Relaxed structures: BaCu2PBr

Biaxial strain was applied to BaCu2PBr in the (001) plane. Positive strain is tensile. Indices refer to the conventional cell of the ordered crystal (I4mm). The atoms and the rest of the lattice relaxed, so that the only stress is the imposed one.

BaCu2PBr (I4mm), +1% biaxial strain in the (001) plane, relaxed in PBE (VASP):
{"group": "I4mm", "cell": {"a": 4.188, "c": 14.419}, "sites": [["Ba", "2a", 0, 0, 0.9782], ["Br", "2a", 0, 0, 0.6003], ["Cu", "4b", 0, 0.5, 0.289], ["P", "2a", 0, 0, 0.3436]]}

BaCu2PBr (I4mm), +2% biaxial strain in the (001) plane, relaxed in PBE (VASP):
{"group": "I4mm", "cell": {"a": 4.229, "c": 14.348}, "sites": [["Ba", "2a", 0, 0, 0.9793], ["Br", "2a", 0, 0, 0.599], ["Cu", "4b", 0, 0.5, 0.2898], ["P", "2a", 0, 0, 0.342]]}

BaCu2PBr (I4mm), +3% biaxial strain in the (001) plane, relaxed in PBE (VASP) (doubtful):
{"group": "I4mm", "cell": {"a": 4.271, "c": 14.24}, "sites": [["Ba", "2a", 0, 0, 0.9807], ["Br", "2a", 0, 0, 0.5983], ["Cu", "4b", 0, 0.5, 0.2904], ["P", "2a", 0, 0, 0.3402]]}

BaCu2PBr (I4mm), +3% biaxial strain in the (001) plane, other dimensions held, relaxed in PBE (VASP):
{"group": "I4mm", "cell": {"a": 4.271, "c": 14.448}, "sites": [["Ba", "2a", 0, 0, 0.9801], ["Br", "2a", 0, 0, 0.5958], ["Cu", "4b", 0, 0.5, 0.2918], ["P", "2a", 0, 0, 0.3405]]}
